Crystal record: K2AcScSe4 (P2/m)

K2AcScSe4 was derived from K2AcYSe4 (P2/m) by replacing Y by Sc.

How was it computed?
We optimised the atoms and lattice with plane-wave r2SCAN in our DFT code, keeping the symmetry. We then ran the hybrid HSE06 (VASP) on the result. For comparison we relaxed it with PBEsol (our DFT code).

Computing times, on virtual CPUs of a shared AMD EPYC server
Method | k-points | One run
r2SCAN (our DFT code) | 4×6×4 | 1.7 min on 1 CPU
PBEsol (our DFT code) | 4×6×4 | 73 s on 1 CPU
r2SCAN+SOC (our DFT code) | 4×6×4 | 1.7 min on 2 CPUs
HSE06 (VASP) | 2×4×2 | not given
DSH (VASP) | 2×4×2 | not given
One run is the wall time to compute the 8-atom cell from scratch, at fixed geometry with those k-points, plus any analysis of its bands, orbitals and charges, which differs between methods. One run of DSH (VASP) leaves out the run for its permittivity.

Spin-orbit coupling is left out of the properties listed below, though the crystal holds Ac.

Where are the atoms?
{"space_group": "P2/m (No. 10)", "abc_angstrom": [7.461, 4.296, 8.018], "angles": [90, 107.93, 90], "sites": [["K", "1a", 0, 0, 0], ["K", "1e", 0.5, 0.5, 0], ["Se", "2m", 0.2088, 0, 0.7004], ["Se", "2n", 0.2318, 0.5, 0.2877], ["Sc", "1f", 0, 0.5, 0.5], ["Ac", "1g", 0.5, 0, 0.5]]}

K has 6 Se at 3.24 to 3.49 Å; Ac has 6 Se at 3.07 Å; Sc has 6 Se at 2.78 to 2.84 Å.

What does the calculation predict?
Property | r2SCAN | HSE06 | PBEsol
Band gap (eV) | 2.06 | 2.65 | 1.62
Formation energy (eV/atom) | −1.938 | n/a | −1.655
Volume per atom (Å³) | 30.57 | n/a | 29.55
Mean static permittivity | 17.1 | n/a | 17.8
Bulk modulus (GPa) | n/a | n/a | 37
Harmonic-mean hole mass (m_e) | 0.53 | n/a | 0.45

In r2SCAN the gap is direct; the valence edge is mainly Se p; the conduction edge is mainly Sc d. The hybrid DSH in the program VASP disagrees on the band gap, giving 3.42 eV.

What is known of its stability?
At 0 K, r2SCAN finds no imaginary vibration at the zone centre.